Relaxed structures: Hg2SeTe

Films of Hg2SeTe with (11-20) faces were cut to different thicknesses. Each has the bulk's composition, and bare surfaces. The in-plane lattice was held at the bulk's, and all atoms relaxed.

The (11-20) surface of Hg2SeTe (P3m1), 4.4 Å film, relaxed in LDA (VASP):
8
Lattice="7.2628 0 0 0 7.677 0 0 0 15.213" pbc="T T F"
Te 1.04 6.556 6.132
Se 4.692 1.138 6.421
Hg 3.517 6.626 7.259
Hg 7.092 1.034 7.362
Hg 7.092 4.873 7.851
Hg 3.517 2.787 7.954
Se 4.692 4.976 8.792
Te 1.04 2.718 9.081

The (11-20) surface of Hg2SeTe (P3m1), 6.6 Å film, relaxed in LDA (VASP):
12
Lattice="7.2628 0 0 0 7.677 0 0 0 17.4259" pbc="T T F"
Te 0.968 6.191 6.244
Se 4.608 1.393 6.444
Hg 7.061 0.844 6.984
Hg 3.488 6.834 7.038
Hg 3.84 2.469 8.713
Te 1.016 2.63 8.713
Se 4.624 5.118 8.713
Hg 0.03 5.322 8.713
Hg 7.061 0.844 10.442
Hg 3.488 6.834 10.388
Se 4.608 1.393 10.982
Te 0.968 6.191 11.182

The (11-20) surface of Hg2SeTe (P3m1), 8.9 Å film, relaxed in LDA (VASP):
16
Lattice="7.2628 0 0 0 7.677 0 0 0 19.6389" pbc="T T F"
Te 0.974 6.281 6.123
Se 4.594 1.325 6.507
Hg 7.05 0.842 7.095
Hg 3.449 6.78 7.13
Hg 7.254 5.244 8.48
Hg 3.779 2.521 8.673
Se 4.61 5.097 8.748
Te 0.972 2.619 8.811
Te 0.972 6.457 10.828
Se 4.61 1.258 10.891
Hg 3.779 6.36 10.966
Hg 7.254 1.405 11.159
Hg 3.449 2.941 12.509
Hg 7.05 4.681 12.544
Se 4.594 5.163 13.132
Te 0.974 2.443 13.516
